Relaxed structures: YNbC2

One point defect at a time was put into YNbC2: C vacancy; Y vacancy; Nb-on-Y antisite. The perfect cell has 28 atoms. Its lattice was held, and the atoms relaxed.

YNbC2 (R-3m), relaxed in PBE (VASP):
{"group": "R-3m", "cell": {"a": 3.307, "c": 16.765}, "sites": [["C", "6c", 0, 0, 0.2605], ["Nb", "3a", 0, 0, 0], ["Y", "3b", 0, 0, 0.5]]}

A neutral C vacancy in YNbC2 (R-3m), 28-atom cell, relaxed in PBE (VASP):
{"group": "R3", "cell": {"a": 8.75, "c": 16.765}, "sites": [["C", "3a", 0, 0, 0.0251], ["C", "9b", 0.045, 0.2383, 0.6914], ["C", "9b", 0.0543, 0.2417, 0.2126], ["C", "9b", 0.14, 0.7082, 0.0252], ["C", "9b", 0.1436, 0.717, 0.5458], ["Nb", "3a", 0, 0, 0.2858], ["Nb", "9b", 0.0337, 0.2302, 0.9515], ["Nb", "9b", 0.1246, 0.7203, 0.2891], ["Y", "3a", 0, 0, 0.7823], ["Y", "9b", 0.0468, 0.241, 0.4513], ["Y", "9b", 0.1445, 0.7146, 0.7866]]}

A neutral Y vacancy in YNbC2 (R-3m), 28-atom cell, relaxed in PBE (VASP):
{"group": "R-3", "cell": {"a": 8.75, "c": 16.765}, "sites": [["C", "6c", 0, 0, 0.2607], ["C", "18f", 0.0455, 0.2366, 0.9261], ["C", "18f", 0.0479, 0.2411, 0.4016], ["Nb", "3a", 0, 0, 0], ["Nb", "18f", 0.048, 0.2342, 0.6663], ["Y", "18f", 0.0529, 0.2467, 0.1659]]}

A neutral Nb-on-Y antisite in YNbC2 (R-3m), 28-atom cell, relaxed in PBE (VASP):
{"group": "R-3", "cell": {"a": 8.75, "c": 16.765}, "sites": [["C", "6c", 0, 0, 0.2623], ["C", "18f", 0.043, 0.2243, 0.4115], ["C", "18f", 0.0478, 0.2397, 0.9277], ["Nb", "3a", 0, 0, 0], ["Nb", "3b", 0, 0, 0.5], ["Nb", "18f", 0.0509, 0.2371, 0.6648], ["Y", "18f", 0.0495, 0.2398, 0.1672]]}
